Relaxed structures: CaNi4O8

In CaNi4O8, one O atom in 16 (site 1 of 2) was replaced by B or Si. All runs used one cell of 26 atoms, in which the atoms and the lattice relaxed.

B substituting for O (site 1 of 2) in CaNi4O8 (R-3m), 1 in 16, spin-polarized, relaxed in r2SCAN:
{"group": "R3m", "cell": {"a": 5.789, "c": 35.699}, "sites": [["B", "3a", 0, 0, 0.9408], ["Ca", "3a", 0, 0, 0.0138], ["Ca", "3a", 0, 0, 0.4963], ["Ni", "3a", 0, 0, 0.2324], ["Ni", "3a", 0, 0, 0.7528], ["Ni", "9b", 0.0361, 0.5181, 0.2418], ["Ni", "9b", 0.1673, 0.3346, 0.0859], ["O", "3a", 0, 0, 0.1121], ["O", "3a", 0, 0, 0.3925], ["O", "3a", 0, 0, 0.6086], ["O", "9b", 0.0213, 0.5107, 0.1127], ["O", "9b", 0.0586, 0.5293, 0.6072], ["O", "9b", 0.1736, 0.3472, 0.2107], ["O", "9b", 0.1771, 0.3542, 0.7252]]}

B substituting for O (site 1 of 2) in CaNi4O8 (R-3m), 1 in 16, spin-polarized, relaxed in PBEsol:
{"group": "R3m", "cell": {"a": 5.768, "c": 35.369}, "sites": [["B", "3a", 0, 0, 0.9406], ["Ca", "3a", 0, 0, 0.0139], ["Ca", "3a", 0, 0, 0.4956], ["Ni", "3a", 0, 0, 0.2288], ["Ni", "3a", 0, 0, 0.7528], ["Ni", "9b", 0.0377, 0.5189, 0.2427], ["Ni", "9b", 0.1672, 0.3343, 0.0857], ["O", "3a", 0, 0, 0.112], ["O", "3a", 0, 0, 0.3924], ["O", "3a", 0, 0, 0.61], ["O", "9b", 0.0175, 0.5087, 0.1127], ["O", "9b", 0.0561, 0.5281, 0.6081], ["O", "9b", 0.1747, 0.3494, 0.2105], ["O", "9b", 0.1752, 0.3504, 0.7249]]}

B substituting for O (site 1 of 2) in CaNi4O8 (R-3m), 1 in 16, spin-polarized, relaxed in r2SCAN+rVV10:
{"group": "R3m", "cell": {"a": 5.761, "c": 35.415}, "sites": [["B", "3a", 0, 0, 0.9409], ["Ca", "3a", 0, 0, 0.0128], ["Ca", "3a", 0, 0, 0.4964], ["Ni", "3a", 0, 0, 0.2338], ["Ni", "3a", 0, 0, 0.7526], ["Ni", "9b", 0.0357, 0.5178, 0.2418], ["Ni", "9b", 0.1672, 0.3344, 0.0857], ["O", "3a", 0, 0, 0.1122], ["O", "3a", 0, 0, 0.3921], ["O", "3a", 0, 0, 0.609], ["O", "9b", 0.0205, 0.5102, 0.1128], ["O", "9b", 0.0569, 0.5284, 0.6079], ["O", "9b", 0.1725, 0.345, 0.2106], ["O", "9b", 0.1767, 0.3534, 0.7247]]}
